Relaxed structures: Na3ScCl6

Films of Na3ScCl6 with (010) faces were cut to different thicknesses. Each has the bulk's composition, and bare surfaces. Indices refer to the conventional cell of the ordered crystal (P21/c). The in-plane lattice was held at the bulk's, and all atoms relaxed.

The (010) surface of Na3ScCl6 (P21/c), 3.6 Å film, relaxed in PBE:
10
Lattice="6.7852 -0.0001 0 -0.0187 10.0711 0 0 0 15.9989" pbc="T T F"
Cl 1.224 0.109 6.591
Cl 1.285 5.712 7.119
Cl 4.227 7.2 7.356
Na 6.74 8.172 7.741
Na 3.393 0 7.999
Sc 3.383 5.036 7.999
Na 0.026 1.899 8.258
Cl 2.539 2.871 8.643
Cl 5.482 4.359 8.88
Cl 5.542 9.962 9.408

The (010) surface of Na3ScCl6 (P21/c), 7.2 Å film, relaxed in PBE:
20
Lattice="6.7852 -0.0001 0 -0.0187 10.0711 0 0 0 19.602" pbc="T T F"
Cl 2.012 4.517 6.019
Cl 4.06 7.308 6.943
Na 0.583 2.424 7.257
Cl 1.051 9.934 7.395
Na 6.648 7.586 7.773
Sc 3.208 5.202 7.935
Cl 5.527 4.456 8.114
Na 3.178 9.186 8.848
Cl 2.275 3.252 9.254
Cl 1.88 6.562 9.445
Cl 5.281 1.527 10.157
Cl 5.658 8.288 10.348
Na 6.58 4.151 10.754
Cl 2.125 9.491 11.488
Sc 6.61 0.166 11.667
Na 3.265 2.551 11.829
Cl 4.453 4.898 12.207
Na 3.966 7.459 12.345
Cl 0.677 2.272 12.659
Cl 5.395 9.552 13.583

The (010) surface of Na3ScCl6 (P21/c), 10.8 Å film, relaxed in PBE:
30
Lattice="6.7852 -0.0001 0 -0.0187 10.0711 0 0 0 23.2051" pbc="T T F"
Cl 0.945 0.058 6.639
Cl 1.676 5.697 6.756
Cl 4.405 7.53 7.61
Na 3.357 0.031 7.717
Na 0.267 2.347 7.847
Na 0.308 7.888 7.992
Sc 3.44 5.381 8.325
Cl 2.877 2.924 8.393
Cl 5.721 4.619 8.927
Cl 5.513 0.754 9.575
Cl 2.018 9.622 10.219
Cl 2.406 5.979 10.389
Na 3.407 2.025 11.05
Cl 5.972 7.733 11.217
Sc 0 0 11.603
Na -0.009 5.036 11.603
Cl 0.795 2.338 11.988
Na 3.359 8.046 12.155
Cl 4.36 4.092 12.816
Cl 4.749 0.45 12.986
Cl 1.253 9.317 13.63
Cl 1.045 5.452 14.278
Cl 3.889 7.147 14.812
Sc 3.326 4.69 14.88
Na 6.458 2.184 15.213
Na 6.499 7.724 15.358
Na 3.41 10.04 15.488
Cl 2.362 2.542 15.595
Cl 5.09 4.374 16.449
Cl 5.822 10.013 16.566

The (010) surface of Na3ScCl6 (P21/c), 14.4 Å film, relaxed in PBE:
40
Lattice="6.7852 -0.0001 0 -0.0187 10.0711 0 0 0 26.8082" pbc="T T F"
Cl 1.615 5.543 6.663
Cl 0.888 9.967 6.685
Cl 4.309 7.427 7.559
Na 0.205 2.197 7.818
Na 3.265 9.991 7.843
Na 0.219 7.706 7.951
Sc 3.362 5.263 8.248
Cl 2.789 2.814 8.433
Cl 5.663 4.511 8.806
Cl 5.45 0.718 9.622
Cl 2.349 5.865 10.316
Cl 1.95 9.531 10.327
Cl 5.854 7.653 11.122
Na 3.385 2.076 11.151
Na 6.629 4.962 11.42
Sc 6.663 9.938 11.645
Cl 0.732 2.238 12.013
Na 3.247 7.889 12.2
Cl 4.628 0.374 12.976
Cl 4.444 4.118 13.07
Cl 1.042 9.154 13.738
Cl 1.226 5.41 13.832
Na 6.649 2.854 14.608
Cl 4.115 7.273 14.795
Sc 3.279 4.903 15.163
Na 3.227 9.997 15.388
Cl 2.471 2.617 15.686
Na 6.768 7.112 15.657
Cl 5.751 0.829 16.492
Cl 5.352 4.495 16.481
Cl 2.048 5.754 17.186
Cl 2.261 9.547 18.002
Cl 6.172 7.849 18.375
Sc 6.764 0.228 18.56
Na 3.621 2.671 18.857
Na 6.667 4.955 18.965
Na 3.589 7.233 18.991
Cl 0.925 2.391 19.249
Cl 5.017 0.507 20.145
Cl 4.29 4.931 20.123
